Relaxed structures: B4C

In B4C, one C atom in 12 (site 1 of 3) was replaced by Ga, Ge or As. All runs used one cell of 60 atoms, in which the atoms and the lattice relaxed.

B4C (Cm), relaxed in r2SCAN:
{"group": "Cm", "cell": {"a": 8.753, "b": 5.595, "c": 5.045, "beta": 118.81}, "sites": [["B", "2a", 0.1851, 0, 0.6567], ["B", "2a", 0.1937, 0.5, 0.8081], ["B", "2a", 0.3833, 0, 0.6311], ["B", "2a", 0.4998, 0.5, 0.9999], ["B", "4b", 0.0247, 0.1624, 0.3239], ["B", "4b", 0.1326, 0.2567, 0.1185], ["B", "4b", 0.2508, 0.2543, 0.514], ["B", "4b", 0.3565, 0.1609, 0.304], ["C", "2a", 0.0728, 0.5, 0.9232], ["C", "2a", 0.1963, 0, 0.9943], ["C", "2a", 0.3175, 0.5, 0.7008]]}

Ga substituting for C (site 1 of 3) in B4C (Cm), 1 in 12, relaxed in r2SCAN:
60
Lattice="2.5057 5.6256 -4.5661 2.5057 -5.6256 -4.5661 -8.768 0 0.139" pbc="T T T"
Ga 3.084 0 -8.923
C -0.216 0 -8.706
B -1.571 0 -8.205
C -2.885 0 -7.628
B 0.63 0 -7.296
B 2.367 0 -7.206
B -2.81 -1.376 -6.803
B 1.513 -1.44 -6.771
B -2.81 1.376 -6.803
B 1.513 1.44 -6.771
B -1.275 -3.705 -6.002
B -1.275 3.705 -6.002
B -4.215 -3.714 -5.869
B -1.304 -1.903 -5.937
B 0.09 -0.906 -5.854
B 3.053 -0.924 -5.918
B 0.09 0.906 -5.854
B 3.053 0.924 -5.918
B -1.304 1.903 -5.937
B -4.215 3.714 -5.869
B -4.263 -1.914 -5.835
B -4.263 1.914 -5.835
B 1.75 -4.11 -5.207
B 1.75 4.11 -5.207
B -2.714 -4.264 -5.032
B -2.746 -1.378 -5.03
B 1.608 -1.435 -5.026
B -2.746 1.378 -5.03
B 1.608 1.435 -5.026
B -2.714 4.264 -5.032
C -3.601 -2.825 -4.459
B -1.849 -2.833 -4.501
C 0.762 0 -4.479
C -3.601 2.825 -4.459
B -1.849 2.833 -4.501
B -6.259 0 -4.357
C 1.686 -2.815 -4.229
C -2.73 0 -4.196
C 1.686 2.815 -4.229
B 0.352 -2.888 -3.692
B 0.352 2.888 -3.692
B -4.043 0 -3.603
C -0.982 -2.877 -3.159
C -0.982 2.877 -3.159
C -5.37 0 -3.046
B 0.036 0 -3.001
B -4.375 -2.833 -2.904
B -1.772 0 -2.9
B -4.375 2.833 -2.904
B -6.18 -2.821 -2.763
B -6.18 2.821 -2.763
B -0.865 -1.458 -2.379
B -0.865 1.458 -2.379
B -5.29 -1.386 -2.235
B -5.29 1.386 -2.235
B -2.322 -0.985 -1.541
B 0.644 -0.924 -1.527
B 0.644 0.924 -1.527
B -2.322 0.985 -1.541
B -8.615 0 0.039

Ga substituting for C (site 1 of 3) in B4C (Cm), 1 in 12, relaxed in PBEsol:
60
Lattice="2.5009 5.6107 -4.5569 2.5009 -5.6107 -4.5569 -8.7468 0 0.1411" pbc="T T T"
Ga 3.075 0 -8.9
C -0.209 0 -8.688
B -1.575 0 -8.196
C -2.89 0 -7.605
B 0.625 0 -7.279
B 2.359 0 -7.184
B -2.801 -1.372 -6.787
B 1.507 -1.438 -6.753
B -2.801 1.372 -6.787
B 1.507 1.438 -6.753
B -1.269 -3.694 -5.989
B -1.269 3.694 -5.989
B -4.202 -3.703 -5.853
B -1.3 -1.899 -5.926
B 3.048 -0.922 -5.903
B 3.048 0.922 -5.903
B -1.3 1.899 -5.926
B -4.202 3.703 -5.853
B -4.252 -1.911 -5.819
B 0.089 -0.902 -5.835
B 0.089 0.902 -5.835
B -4.252 1.911 -5.819
B 1.756 -4.1 -5.199
B 1.756 4.1 -5.199
B -2.706 -4.254 -5.02
B -2.738 -1.376 -5.018
B 1.602 -1.431 -5.011
B -2.738 1.376 -5.018
B 1.602 1.431 -5.011
B -2.706 4.254 -5.02
B -1.844 -2.826 -4.49
C 0.758 0 -4.471
B -1.844 2.826 -4.49
C -3.591 -2.818 -4.45
C -3.591 2.818 -4.45
B -6.247 0 -4.342
C 1.692 -2.813 -4.224
C -2.715 0 -4.191
C 1.692 2.813 -4.224
B 0.351 -2.898 -3.687
B 0.351 2.898 -3.687
B -4.031 0 -3.589
C -0.987 -2.87 -3.147
C -0.987 2.87 -3.147
C -5.365 0 -3.032
B 0.042 0 -2.999
B -4.36 -2.827 -2.902
B -1.76 0 -2.9
B -4.36 2.827 -2.902
B -6.164 -2.815 -2.754
B -6.164 2.815 -2.754
B -0.86 -1.453 -2.378
B -0.86 1.453 -2.378
B -5.275 -1.383 -2.23
B -5.275 1.383 -2.23
B -2.317 -0.974 -1.542
B 0.649 -0.916 -1.53
B 0.649 0.916 -1.53
B -2.317 0.974 -1.542
B -8.592 0 0.039

As substituting for C (site 1 of 3) in B4C (Cm), 1 in 12, relaxed in r2SCAN:
60
Lattice="2.5033 5.6281 -4.5413 2.5033 -5.6281 -4.5413 -8.8025 0 0.1148" pbc="T T T"
As 3.112 0 -8.917
C -0.207 0 -8.683
B -1.54 0 -8.144
C -2.875 0 -7.621
B 0.621 0 -7.276
B 2.364 0 -7.182
B -2.839 -1.376 -6.785
B -2.839 1.376 -6.785
B 1.497 -1.449 -6.747
B 1.497 1.449 -6.747
B -1.309 -3.689 -5.99
B -1.309 3.689 -5.99
B -4.25 -3.719 -5.855
B -1.331 -1.895 -5.927
B 3.054 -0.934 -5.898
B 3.054 0.934 -5.898
B -1.331 1.895 -5.927
B -4.25 3.719 -5.855
B -4.291 -1.912 -5.829
B 0.078 -0.908 -5.833
B 0.078 0.908 -5.833
B -4.291 1.912 -5.829
B 1.772 -4.083 -5.171
B 1.772 4.083 -5.171
B -2.738 -4.262 -5.024
B -2.774 -1.373 -5.019
B 1.602 -1.432 -5.006
B -2.774 1.373 -5.019
B 1.602 1.432 -5.006
B -2.738 4.262 -5.024
B -1.879 -2.824 -4.488
C 0.737 0 -4.457
B -1.879 2.824 -4.488
C -3.631 -2.827 -4.449
B -6.297 0 -4.366
C -3.631 2.827 -4.449
C 1.676 -2.81 -4.204
C -2.752 0 -4.173
C 1.676 2.81 -4.204
B 0.335 -2.888 -3.673
B 0.335 2.888 -3.673
B -4.08 0 -3.606
C -1.006 -2.862 -3.146
C -5.409 0 -3.056
C -1.006 2.862 -3.146
B 0.029 0 -2.985
B -4.405 -2.836 -2.906
B -1.806 0 -2.875
B -4.405 2.836 -2.906
B -6.21 -2.822 -2.766
B -6.21 2.822 -2.766
B -0.886 -1.453 -2.361
B -0.886 1.453 -2.361
B -5.318 -1.391 -2.247
B -5.318 1.391 -2.247
B -2.37 -1.012 -1.523
B 0.643 -0.92 -1.513
B 0.643 0.92 -1.513
B -2.37 1.012 -1.523
B -8.641 0 0.052

As substituting for C (site 1 of 3) in B4C (Cm), 1 in 12, relaxed in PBEsol:
60
Lattice="2.4956 5.6144 -4.5276 2.4956 -5.6144 -4.5276 -8.787 0 0.1081" pbc="T T T"
As 3.095 0 -8.89
C -0.203 0 -8.66
B -1.544 0 -8.119
C -2.888 0 -7.603
B 0.614 0 -7.256
B 2.352 0 -7.154
B -2.839 -1.372 -6.77
B -2.839 1.372 -6.77
B 1.489 -1.448 -6.728
B 1.489 1.448 -6.728
B -1.311 -3.68 -5.978
B -1.311 3.68 -5.978
B -1.333 -1.891 -5.916
B 3.047 -0.932 -5.879
B 3.047 0.932 -5.879
B -1.333 1.891 -5.916
B -4.245 -3.709 -5.839
B -4.286 -1.909 -5.813
B 0.073 -0.905 -5.813
B 0.073 0.905 -5.813
B -4.286 1.909 -5.813
B -4.245 3.709 -5.839
B 1.765 -4.075 -5.156
B 1.765 4.075 -5.156
B -2.738 -4.252 -5.01
B -2.774 -1.37 -5.006
B 1.593 -1.429 -4.988
B -2.774 1.37 -5.006
B 1.593 1.429 -4.988
B -2.738 4.252 -5.01
B -1.881 -2.817 -4.479
B -1.881 2.817 -4.479
C -3.631 -2.821 -4.443
B -6.294 0 -4.357
C 0.733 0 -4.45
C -3.631 2.821 -4.443
C 1.679 -2.805 -4.191
C -2.743 0 -4.164
C 1.679 2.805 -4.191
B 0.33 -2.878 -3.663
B 0.33 2.878 -3.663
B -4.077 0 -3.597
C -1.018 -2.856 -3.137
C -1.018 2.856 -3.137
C -5.414 0 -3.048
B 0.028 0 -2.98
B -4.394 -2.831 -2.907
B -1.798 0 -2.873
B -4.394 2.831 -2.907
B -6.199 -2.816 -2.763
B -6.199 2.816 -2.763
B -0.883 -1.45 -2.359
B -0.883 1.45 -2.359
B -5.31 -1.387 -2.246
B -5.31 1.387 -2.246
B -2.367 -1.007 -1.524
B 0.643 -0.915 -1.514
B 0.643 0.915 -1.514
B -2.367 1.007 -1.524
B -8.626 0 0.043
